Relaxed structures: Sb2SiO5

In Sb2SiO5, every Sb atom was replaced by As or La. Each began in the structure of Sb2SiO5, and the atoms and the lattice relaxed within its symmetry.

Sb2SiO5 (Cmc21), relaxed in PBE (GPAW) (doubtful):
{"group": "Cmc2_1", "cell": {"a": 15.771, "b": 5.3, "c": 5.403}, "sites": [["O", "4a", 0, 0.4708, 0.5351], ["O", "8b", 0.0872, 0.149, 0.8323], ["O", "8b", 0.2316, 0.0579, 0.5263], ["Sb", "8b", 0.1631, 0.1931, 0.2207], ["Si", "4a", 0, 0.3171, 0.8044]]}

As2SiO5 (Cmc21), unstable to distortion according to a learned potential, relaxed in PBE (GPAW) (doubtful):
{"group": "Cmc2_1", "cell": {"a": 18.14, "b": 5.035, "c": 5.4}, "sites": [["As", "8b", 0.1431, 0.1348, 0.2601], ["O", "4a", 0, 0.4636, 0.5096], ["O", "8b", 0.0755, 0.1412, 0.8144], ["O", "8b", 0.1979, 0.0372, 0.5286], ["Si", "4a", 0, 0.3154, 0.7822]]}

As2SiO5 (Cmc21), held on the lattice of Sb2SiO5, relaxed in PBE (GPAW) (doubtful):
{"group": "Cmc2_1", "cell": {"a": 15.771, "b": 5.3, "c": 5.403}, "sites": [["As", "8b", 0.1571, 0.1275, 0.2622], ["O", "4a", 0, 0.4705, 0.5136], ["O", "8b", 0.086, 0.1535, 0.8098], ["O", "8b", 0.2219, 0.0302, 0.5287], ["Si", "4a", 0, 0.3233, 0.783]]}
